Relaxed structures: GeO2

In GeO2, one Ge atom in 16 was replaced by Ni, Zn or Nb. All runs used one cell of 48 atoms, in which the atoms and the lattice relaxed.

GeO2 (P42/mnm), relaxed in SG4 (VASP):
{"group": "P4_2/mnm", "cell": {"a": 4.423, "c": 2.883}, "sites": [["Ge", "2a", 0, 0, 0], ["O", "4g", 0.1938, 0.1938, 0.5]]}

Ni substituting for Ge in GeO2 (P42/mnm), 1 in 16, relaxed in r2SCAN (our DFT code):
{"group": "Fmmm", "cell": {"a": 11.476, "b": 12.447, "c": 12.459}, "sites": [["Ge", "4b", 0, 0, 0.5], ["Ge", "8c", 0, 0.25, 0.25], ["Ge", "8f", 0.25, 0.25, 0.25], ["Ge", "8g", 0.2493, 0, 0], ["Ge", "16n", 0.1244, 0, 0.2497], ["Ge", "16o", 0.1253, 0.2482, 0], ["Ni", "4a", 0, 0, 0], ["O", "8h", 0, 0.1506, 0], ["O", "8h", 0, 0.1551, 0.5], ["O", "16k", 0.25, 0.0968, 0.25], ["O", "16m", 0, 0.0972, 0.2504], ["O", "16n", 0.1247, 0, 0.403], ["O", "16n", 0.1249, 0, 0.0965], ["O", "16o", 0.2492, 0.153, 0.5], ["O", "32p", 0.1251, 0.2496, 0.1531]]}

Ni substituting for Ge in GeO2 (P42/mnm), 1 in 16, relaxed in PBEsol (our DFT code):
{"group": "Fmmm", "cell": {"a": 11.533, "b": 12.491, "c": 12.501}, "sites": [["Ge", "4b", 0, 0, 0.5], ["Ge", "8c", 0, 0.25, 0.25], ["Ge", "8f", 0.25, 0.25, 0.25], ["Ge", "8g", 0.2493, 0, 0], ["Ge", "16n", 0.1243, 0, 0.2495], ["Ge", "16o", 0.1252, 0.2478, 0], ["Ni", "4a", 0, 0, 0], ["O", "8h", 0, 0.1502, 0], ["O", "8h", 0, 0.1557, 0.5], ["O", "16k", 0.25, 0.0966, 0.25], ["O", "16m", 0, 0.0971, 0.2506], ["O", "16n", 0.1245, 0, 0.0961], ["O", "16n", 0.1246, 0, 0.4031], ["O", "16o", 0.249, 0.1532, 0.5], ["O", "32p", 0.1251, 0.2495, 0.1532]]}

Ni substituting for Ge in GeO2 (P42/mnm), 1 in 16, relaxed in SG4 (VASP):
{"group": "Fmmm", "cell": {"a": 11.528, "b": 12.481, "c": 12.491}, "sites": [["Ge", "4b", 0, 0, 0.5], ["Ge", "8c", 0, 0.25, 0.25], ["Ge", "8f", 0.25, 0.25, 0.25], ["Ge", "8g", 0.2493, 0, 0], ["Ge", "16n", 0.1243, 0, 0.2495], ["Ge", "16o", 0.1253, 0.2479, 0], ["Ni", "4a", 0, 0, 0], ["O", "8h", 0, 0.1505, 0], ["O", "8h", 0, 0.1555, 0.5], ["O", "16k", 0.25, 0.0966, 0.25], ["O", "16m", 0, 0.0971, 0.2505], ["O", "16n", 0.1246, 0, 0.4031], ["O", "16n", 0.1248, 0, 0.0962], ["O", "16o", 0.249, 0.1532, 0.5], ["O", "32p", 0.1251, 0.2495, 0.1532]]}

Zn substituting for Ge in GeO2 (P42/mnm), 1 in 16, spin-polarized, relaxed in r2SCAN (our DFT code):
{"group": "Fmmm", "cell": {"a": 11.489, "b": 12.506, "c": 12.584}, "sites": [["Ge", "4b", 0, 0, 0.5], ["Ge", "8c", 0, 0.25, 0.25], ["Ge", "8f", 0.25, 0.25, 0.25], ["Ge", "8g", 0.2497, 0, 0], ["Ge", "16n", 0.1242, 0, 0.2514], ["Ge", "16o", 0.1251, 0.2495, 0], ["O", "8i", 0, 0, 0.1615], ["O", "8i", 0, 0, 0.3515], ["O", "16j", 0.25, 0.25, 0.0975], ["O", "16m", 0, 0.2494, 0.0968], ["O", "16n", 0.2499, 0, 0.3463], ["O", "16o", 0.1252, 0.0975, 0.5], ["O", "16o", 0.1313, 0.0997, 0], ["O", "32p", 0.1252, 0.1536, 0.2513], ["Zn", "4a", 0, 0, 0]]}

Zn substituting for Ge in GeO2 (P42/mnm), 1 in 16, spin-polarized, relaxed in PBEsol (our DFT code):
{"group": "Fmmm", "cell": {"a": 11.551, "b": 12.549, "c": 12.63}, "sites": [["Ge", "4b", 0, 0, 0.5], ["Ge", "8c", 0, 0.25, 0.25], ["Ge", "8f", 0.25, 0.25, 0.25], ["Ge", "8g", 0.2497, 0, 0], ["Ge", "16n", 0.1242, 0, 0.2513], ["Ge", "16o", 0.1251, 0.249, 0], ["O", "8i", 0, 0, 0.1611], ["O", "8i", 0, 0, 0.3511], ["O", "16j", 0.25, 0.25, 0.0975], ["O", "16m", 0, 0.2493, 0.0968], ["O", "16n", 0.2499, 0, 0.3461], ["O", "16o", 0.125, 0.0974, 0.5], ["O", "16o", 0.1315, 0.0996, 0], ["O", "32p", 0.1252, 0.1537, 0.2513], ["Zn", "4a", 0, 0, 0]]}

Nb substituting for Ge in GeO2 (P42/mnm), 1 in 16, spin-polarized, relaxed in r2SCAN (our DFT code):
{"group": "Fmmm", "cell": {"a": 11.604, "b": 12.49, "c": 12.554}, "sites": [["Ge", "4b", 0, 0, 0.5], ["Ge", "8c", 0, 0.25, 0.25], ["Ge", "8f", 0.25, 0.25, 0.25], ["Ge", "8g", 0.2454, 0, 0.5], ["Ge", "16n", 0.1258, 0, 0.2539], ["Ge", "16o", 0.1261, 0.2497, 0.5], ["Nb", "4a", 0, 0, 0], ["O", "8i", 0, 0, 0.1598], ["O", "8i", 0, 0, 0.3497], ["O", "16j", 0.25, 0.25, 0.098], ["O", "16m", 0, 0.2472, 0.0964], ["O", "16n", 0.2497, 0, 0.1535], ["O", "16o", 0.123, 0.0973, 0.5], ["O", "16o", 0.1357, 0.0997, 0], ["O", "32p", 0.1247, 0.153, 0.251]]}

Nb substituting for Ge in GeO2 (P42/mnm), 1 in 16, spin-polarized, relaxed in PBEsol (our DFT code):
{"group": "Fmmm", "cell": {"a": 11.66, "b": 12.544, "c": 12.598}, "sites": [["Ge", "4b", 0, 0, 0.5], ["Ge", "8c", 0, 0.25, 0.25], ["Ge", "8f", 0.25, 0.25, 0.25], ["Ge", "8g", 0.2455, 0, 0.5], ["Ge", "16n", 0.1257, 0, 0.2538], ["Ge", "16o", 0.126, 0.2495, 0.5], ["Nb", "4a", 0, 0, 0], ["O", "8i", 0, 0, 0.1591], ["O", "8i", 0, 0, 0.3494], ["O", "16j", 0.25, 0.25, 0.0977], ["O", "16m", 0, 0.2474, 0.0963], ["O", "16n", 0.2494, 0, 0.1536], ["O", "16o", 0.123, 0.0971, 0.5], ["O", "16o", 0.1338, 0.099, 0], ["O", "32p", 0.1247, 0.1531, 0.2509]]}
